Monoclinic Cd2Zn4S2TeSe3 from first principles

Cd2Zn4S2TeSe3 was built from CdZn2STe2 (P3m1; itself made from ZnTe by substitution) by replacing 75% of the Te by Se in an ordered pattern.

How was it computed?
Structure relaxed by HSE06 in the program VASP. Relaxed separately: r2SCAN (VASP).

Computing times, on virtual CPUs of a shared Intel Xeon server
Method | k-points | One run
HSE06 (VASP) | 3×3×3 | 9.2 min on 16 CPUs
r2SCAN (VASP) | 5×5×5 | 3.8 min on 8 CPUs
mTASK (VASP) | 5×5×5 | 9.2 min on 4 CPUs
r2SCANh (VASP) | 3×3×3 | 7.1 min on 16 CPUs
One run is the wall time to compute the 12-atom cell from scratch, at fixed geometry with those k-points, plus any analysis of its bands, orbitals and charges, which differs between methods. Semilocal runs correct the energies, forces and stresses of HSE06 (VASP) for a coarse k-mesh, and a single run's time leaves them out.

Spin-orbit coupling is left out of the properties listed below, though the crystal holds Te. The formation energy's elemental references include the S8 molecule. The HSE06 k-mesh is coarse, which can put its gap about 0.1 eV off.

Where are the atoms?
The crystal is monoclinic, Cm (No. 8), with a = 21.424 Å, b = 4.128 Å, c = 7.146 Å, β = 109.5°. Its sites are S 2a (0.6335, 0, 0.630), 2a (0.1336, 0, 0.138); Zn 2a (0.7489, 0, 0.747), 2a (0.2502, 0, 0.251), 2a (0.9103, 0, 0.231), 2a (0.4094, 0, 0.757); Cd 2a (0.0934, 0, 0.761), 2a (0.5862, 0, 0.251); Se 2a (0.7881, 0, 0.119), 2a (0.2879, 0, 0.623), 2a (0.4533, 0, 0.121); Te 2a (0.9551, 0, 0.621).

What does the calculation predict?
Property | HSE06 | r2SCAN
Band gap (eV) | 1.76 | 1.29
Formation energy (eV/atom) | −0.783 | −0.781
Volume per atom (Å³) | 24.83 | 24.54

In HSE06 the gap is direct in this ordered cell; the conduction edge is mainly Zn s, Cd s and Se s. mTASK in the program VASP disagrees on the band gap, giving 2.36 eV. PBEsol in the program GPAW disagrees on the band gap, giving 0.77 eV.

What is known of its stability?
At 0 K, the machine-learned potential PET-MAD-S 1.6 finds no imaginary vibration in a supercell of 24 atoms. Its HSE06 energy of mixing from CdZn2STe2 and CdZn2SSe2 in the P3m1 structure is +5 meV/atom.